Crystal record: Na2SnHfO4 (Cm)

Na2SnHfO4 was modelled from Cu2SnGeO4 (Cm; itself made from SnO by substitution) by replacing Ge by Hf, then replacing Cu by Na.

The geometry is from rev-vdW-DF2 (VASP, 520 eV cutoff) under symmetry constraints. Single-point runs followed with revTPSS (VASP).

Computing times, on virtual CPUs of a shared server
Method | k-points | One run
rev-vdW-DF2 (VASP) | 9×9×5 | 1.9 min on 4 CPUs
revTPSS (VASP) | 9×9×5 | 9 min on 6 CPUs
One run is the wall time to compute the 8-atom cell from scratch, at fixed geometry with those k-points, plus any analysis of its bands, orbitals and charges, which differs between methods.

The cell's proportions changed by 23% as it relaxed. A machine-learned potential finds that this structure, once disturbed, distorts and gains at least 8 meV per atom. The relaxed crystal lies within 0.1 Å of the higher symmetry Cmm2. In a test of crystals so near a higher symmetry, about one in twenty had stopped over 1 meV per atom short of its minimum.

{"space_group": "Cm (No. 8)", "abc_angstrom": [5.884, 5.594, 7.585], "angles": [90, 90.15, 90], "sites": [["O", "4b", 0.1242, 0.25, 0.3021], ["O", "4b", 0.3756, 0.2677, 0.6309], ["Na", "2a", 0.6021, 0, 0.759], ["Na", "2a", 0.15, 0, 0.7586], ["Hf", "2a", 0.8747, 0, 0.443], ["Sn", "2a", 0.3737, 0, 0.1734]]}

Na has 4 O at 2.22 to 2.29 Å; Hf has 6 O at 1.93 to 2.29 Å; Sn has 4 O at 2.25 Å.

Property | Method and value
Band gap (eV) | rev-vdW-DF2 gives 0.55, revTPSS gives 0.68
Formation energy (eV/atom) | rev-vdW-DF2 gives −2.097
Volume per atom (Å³) | rev-vdW-DF2 gives 15.60
Harmonic-mean electron mass (m_e) | rev-vdW-DF2 gives 0.431

In rev-vdW-DF2 the gap is indirect; the valence edge is mainly O p.